Relaxed structures: CaCuOTe

In CaCuOTe, every Te atom was replaced by S or Se. Each began in the structure of CaCuOTe, and the atoms and the lattice relaxed within its symmetry.

CaCuOTe (P4/nmm), unstable to distortion according to a learned potential, relaxed in r2SCAN (VASP):
{"group": "P4/nmm", "origin": 2, "cell": {"a": 3.943, "c": 11.82}, "sites": [["Ca", "2c", 0.25, 0.25, 0.9173], ["Cu", "2c", 0.25, 0.25, 0.4119], ["O", "2a", 0.25, 0.75, 0], ["Te", "2c", 0.25, 0.25, 0.6333]]}

CaCuOTe (P4/nmm), unstable to distortion according to a learned potential, relaxed in PBEsol (GPAW):
{"group": "P4/nmm", "origin": 2, "cell": {"a": 3.875, "c": 11.782}, "sites": [["Ca", "2c", 0.25, 0.25, 0.9155], ["Cu", "2c", 0.25, 0.25, 0.4125], ["O", "2a", 0.25, 0.75, 0], ["Te", "2c", 0.25, 0.25, 0.6327]]}

CaCuOTe (P4/nmm), unstable to distortion according to a learned potential, relaxed in PBEsol+D3(BJ) (VASP):
{"group": "P4/nmm", "origin": 2, "cell": {"a": 3.824, "c": 11.498}, "sites": [["Ca", "2c", 0.25, 0.25, 0.9119], ["Cu", "2c", 0.25, 0.25, 0.409], ["O", "2a", 0.25, 0.75, 0], ["Te", "2c", 0.25, 0.25, 0.6342]]}

CaCuOTe (P4/nmm), unstable to distortion according to a learned potential, relaxed in MS-B86bl (VASP):
{"group": "P4/nmm", "origin": 2, "cell": {"a": 3.952, "c": 11.992}, "sites": [["Ca", "2c", 0.25, 0.25, 0.9162], ["Cu", "2c", 0.25, 0.25, 0.4131], ["O", "2a", 0.25, 0.75, 0], ["Te", "2c", 0.25, 0.25, 0.6301]]}

CaCuOS (P4/nmm), unstable to distortion according to a learned potential, relaxed in PBEsol (GPAW):
{"group": "P4/nmm", "origin": 2, "cell": {"a": 3.63, "c": 10.672}, "sites": [["Ca", "2c", 0.25, 0.25, 0.8886], ["Cu", "2c", 0.25, 0.25, 0.4067], ["O", "2a", 0.25, 0.75, 0], ["S", "2c", 0.25, 0.25, 0.6224]]}

CaCuOS (P4/nmm), unstable to distortion according to a learned potential, relaxed in PBEsol+D3(BJ) (VASP):
{"group": "P4/nmm", "origin": 2, "cell": {"a": 3.565, "c": 10.534}, "sites": [["Ca", "2c", 0.25, 0.25, 0.8846], ["Cu", "2c", 0.25, 0.25, 0.4037], ["O", "2a", 0.25, 0.75, 0], ["S", "2c", 0.25, 0.25, 0.6219]]}

CaCuOSe (P4/nmm), unstable to distortion according to a learned potential, relaxed in PBEsol (GPAW):
{"group": "P4/nmm", "origin": 2, "cell": {"a": 3.734, "c": 11.054}, "sites": [["Ca", "2c", 0.25, 0.25, 0.9], ["Cu", "2c", 0.25, 0.25, 0.4046], ["O", "2a", 0.25, 0.75, 0], ["Se", "2c", 0.25, 0.25, 0.626]]}

CaCuOSe (P4/nmm), unstable to distortion according to a learned potential, relaxed in PBEsol+D3(BJ) (VASP):
{"group": "P4/nmm", "origin": 2, "cell": {"a": 3.673, "c": 10.867}, "sites": [["Ca", "2c", 0.25, 0.25, 0.8959], ["Cu", "2c", 0.25, 0.25, 0.4011], ["O", "2a", 0.25, 0.75, 0], ["Se", "2c", 0.25, 0.25, 0.6261]]}

CaCuOSe (P4/nmm), unstable to distortion according to a learned potential, relaxed in MS-B86bl (VASP):
{"group": "P4/nmm", "origin": 2, "cell": {"a": 3.813, "c": 11.292}, "sites": [["Ca", "2c", 0.25, 0.25, 0.9009], ["Cu", "2c", 0.25, 0.25, 0.4105], ["O", "2a", 0.25, 0.75, 0], ["Se", "2c", 0.25, 0.25, 0.6261]]}

CaCuOSe (P4/nmm), held on the lattice of CaCuOTe, relaxed in r2SCAN (VASP):
{"group": "P4/nmm", "origin": 2, "cell": {"a": 3.943, "c": 11.82}, "sites": [["Ca", "2c", 0.25, 0.25, 0.9147], ["Cu", "2c", 0.25, 0.25, 0.4177], ["O", "2a", 0.25, 0.75, 0], ["Se", "2c", 0.25, 0.25, 0.6218]]}

CaCuOSe (P4/nmm), held on the lattice of CaCuOTe, relaxed in PBEsol (GPAW):
{"group": "P4/nmm", "origin": 2, "cell": {"a": 3.875, "c": 11.783}, "sites": [["Ca", "2c", 0.25, 0.25, 0.9133], ["Cu", "2c", 0.25, 0.25, 0.4157], ["O", "2a", 0.25, 0.75, 0], ["Se", "2c", 0.25, 0.25, 0.6203]]}

CaCuOSe (P4/nmm), held on the lattice of CaCuOTe, relaxed in PBEsol+D3(BJ) (VASP):
{"group": "P4/nmm", "origin": 2, "cell": {"a": 3.825, "c": 11.495}, "sites": [["Ca", "2c", 0.25, 0.25, 0.9081], ["Cu", "2c", 0.25, 0.25, 0.4127], ["O", "2a", 0.25, 0.75, 0], ["Se", "2c", 0.25, 0.25, 0.6234]]}

CaCuOSe (P4/nmm), held on the lattice of CaCuOTe, relaxed in MS-B86bl (VASP):
{"group": "P4/nmm", "origin": 2, "cell": {"a": 3.949, "c": 12.089}, "sites": [["Ca", "2c", 0.25, 0.25, 0.9151], ["Cu", "2c", 0.25, 0.25, 0.4207], ["O", "2a", 0.25, 0.75, 0], ["Se", "2c", 0.25, 0.25, 0.6193]]}
